Hexagonal Au3Ag2In from first principles

The starting structure is that of Ag (P6_3/mmc), with 1/2 of the Ag replaced by Au and 1/6 of the Ag replaced by In in one ordered arrangement.

Method
PBEsol: plane-wave DFT (our DFT code), gave the structure
PET-OMat-S: machine-learned potential, relaxed for itself

Computing times, on virtual CPUs of a shared AMD EPYC server
Method | k-points | One run
PBEsol (our DFT code) | 14×14×3 | 31 s on 1 CPU
r2SCAN (GPAW) | 14×14×3 | not given
MS-PBEl (VASP) | 14×14×3 | not given
HSE06 (our DFT code) | 11×11×3 | 42 s on 6 CPUs
HSEsol (our DFT code) | 11×11×3 | 41 s on 6 CPUs
PET-OMat-S | n/a | under 1 s on 1 CPU
One run is the wall time to compute the 6-atom cell from scratch, at fixed geometry with those k-points, plus any analysis of its bands, orbitals and charges, which differs between methods.

PBEsol: This metal's shear constants change too much with the k-mesh or smearing to give. The plasma energy is the unscreened one, from the bands' slopes on the Fermi surface, which was sampled on a fine grid of its own, and not on the k-mesh. It is not the plasmon's energy, which is shifted by transitions between bands. Among metals that have been measured, Drude fits to optical data mostly come within 10% of such values for simple and noble metals. They are up to about 40% lower for transition metals and their compounds, and lower still for strongly correlated ones. The mean over directions is a root mean square. Spin-orbit coupling can matter with Au: in tests on metals with 5d elements, it lowered the plasma energy by 5% typically and 17% at most. The resistivity is only the part that phonons cause in a perfect, ordered crystal, by the Boltzmann equation with harmonic phonons and no thermal expansion. In tests, half of 74 compounds measured 1.1 to 2 times r2SCAN's value, or 1.2 to 2.1 times PBEsol's, in part from their defects. A quarter measured more, carbides often several times as much, and a few about a third less than was computed. Spin-orbit coupling is left out, and can matter with Au: in tests with Ta, W, Re, Ir and Pt, leaving it out put the resistivity 4 to 36% low. The mean over directions is the inverse of the mean conductivity, and is near a polycrystal's value.

Structure
data_Au3Ag2In
_symmetry_space_group_name_H-M 'P-6m2'
_symmetry_Int_Tables_number 187
_cell_length_a 2.962
_cell_length_b 2.962
_cell_length_c 13.993
_cell_angle_alpha 90
_cell_angle_beta 90
_cell_angle_gamma 120
loop_
_atom_site_label
_atom_site_fract_x
_atom_site_fract_y
_atom_site_fract_z
Ag1 0.3333 0.6667 0.3282
In1 0.6667 0.3333 0.5
Au1 0.3333 0.6667 0
Au2 0.6667 0.3333 0.1651

Stability
At 0 K, PBEsol finds no imaginary vibration in a supercell of 300 atoms.

Properties
Method | Formation energy (eV/atom) | Volume per atom (Å³) | Resistivity from phonons at 300 K (mean over directions), in μΩ cm | Drude plasma energy (mean over directions), in eV
PBEsol | 0.015 | 17.72 | 6.23 | 7.31
PET-OMat-S | 0.010 | 18.86 | n/a | n/a

It has no band gap in PBEsol. It has none in HSE06 or HSEsol either.